Computed properties of LuCoMnO4 (R3m)

The starting structure is that of LuFe2O4 (R-3m), with Fe replaced by equal parts of Mn and Co in one ordered arrangement.

How was it computed?
The geometry is from PBE (VASP, 520 eV cutoff) under symmetry constraints. Single-point runs followed with r2SCAN (VASP). Values from the machine-learned potential PET-OMat-S follow a separate relaxation.

Computing times, on virtual CPUs of a shared server
Method | k-points | One run
PBE (VASP) | 12×12×12 | 4.1 min on 16 CPUs
r2SCAN (VASP) | 12×12×12 | 29 min on 16 CPUs
PET-OMat-S | n/a | under 1 s on 1 CPU
One run is the wall time to compute the 7-atom cell from scratch, at fixed geometry with those k-points, plus any analysis of its bands, orbitals and charges, which differs between methods.

PBE often misses the gap of magnetic compounds like this one. The formation energy's elemental references include antiferromagnetic fcc Mn. PBE (VASP): With the Lu_3 pseudopotential, Lu's bonds to O and F come out up to about 1% shorter than in all-electron runs with the same functional, and volumes up to 4% smaller. The spins were started parallel, and another order may lie lower.

Where are the atoms?
The crystal is trigonal (R3m). Its primitive cell in POSCAR format:
LuCoMnO4
1.0
-3.449 0 0
1.7245 -2.9869 0
1.7245 0.9956 8.2579
O Mn Co Lu
4 1 1 1
Direct
0.5793 0.2896 0.8689
0.4092 0.7046 0.1137
0.2695 0.1348 0.4043
0.7565 0.8782 0.6347
0.4246 0.2123 0.6369
0.5673 0.7836 0.3509
0.9938 0.9969 0.9906

What is known of its stability?
At 0 K, PET-OMat-S finds it unstable, with imaginary vibration in a supercell of 28 atoms (down to 35i cm⁻¹).

What does the calculation predict?
Formation energy (eV/atom): PBE gives −2.113
Spin moment per atom (μB): PBE gives 0.98, r2SCAN gives 1.00
Volume per atom (Å³): PBE gives 12.15, PET-OMat-S gives 12.37
Bulk modulus (GPa): PET-OMat-S gives 150

It has no band gap in PBE.